Relaxed structures: In2AlAs3

Films of In2AlAs3 with (11-20) faces were cut to different thicknesses. Each has the bulk's composition, and bare surfaces. Indices refer to the conventional cell of the ordered crystal (P3m1). On the cubic axes of the simpler crystal in which Al and In aren't told apart, (11-20) is of the type {110}. The in-plane lattice was held at the bulk's, and all atoms relaxed.

The (11-20) surface of In2AlAs3 (P3m1), 4.3 Å film, relaxed in PBE (GPAW):
12
Lattice="10.4418 0 0 0 7.3771 0 0 0 15.1328" pbc="T T F"
As 7.113 6.355 6.143
As 0.246 3.811 6.175
As 3.476 1.453 6.397
In 9.515 5.952 7.206
In 5.934 1.044 7.31
Al 2.431 3.518 7.269
In 5.934 4.732 7.823
In 9.515 2.263 7.927
Al 2.431 7.206 7.864
As 3.476 5.141 8.735
As 0.246 0.122 8.958
As 7.113 2.666 8.99

The (11-20) surface of In2AlAs3 (P3m1), 6.4 Å film, relaxed in PBE (GPAW):
18
Lattice="10.4418 0 0 0 7.3771 0 0 0 17.2656" pbc="T T F"
As 0.161 3.625 6.19
As 6.921 6.097 6.175
As 3.317 1.272 6.409
In 9.495 5.947 6.801
In 5.921 1.064 6.862
Al 2.46 3.508 7.025
As 0.213 0.127 8.633
Al 2.719 0.237 8.633
As 7.145 2.65 8.633
In 9.85 2.68 8.633
As 3.468 5.135 8.633
In 6.198 5.161 8.633
Al 2.46 3.508 10.24
In 5.921 1.064 10.403
In 9.495 5.947 10.465
As 3.317 1.272 10.857
As 0.161 3.625 11.076
As 6.921 6.097 11.091

The (11-20) surface of In2AlAs3 (P3m1), 8.5 Å film, relaxed in PBE (GPAW):
24
Lattice="10.4418 0 0 0 7.3771 0 0 0 19.3984" pbc="T T F"
As 0.171 3.639 6.146
As 6.946 6.116 6.11
As 3.305 1.265 6.445
In 9.477 5.904 6.909
In 5.881 0.993 6.987
Al 2.409 3.465 7.145
In 9.733 2.572 8.442
In 6.131 5.054 8.437
Al 2.679 0.145 8.577
As 0.191 0.082 8.701
As 7.07 2.578 8.709
As 3.438 5.074 8.715
As 3.438 1.386 10.684
As 0.191 3.77 10.697
As 7.07 6.266 10.689
Al 2.679 3.834 10.821
In 6.131 1.365 10.961
In 9.733 6.26 10.956
Al 2.409 7.154 12.254
In 5.881 4.681 12.411
In 9.477 2.215 12.489
As 3.305 4.954 12.953
As 6.946 2.427 13.288
As 0.171 7.327 13.252
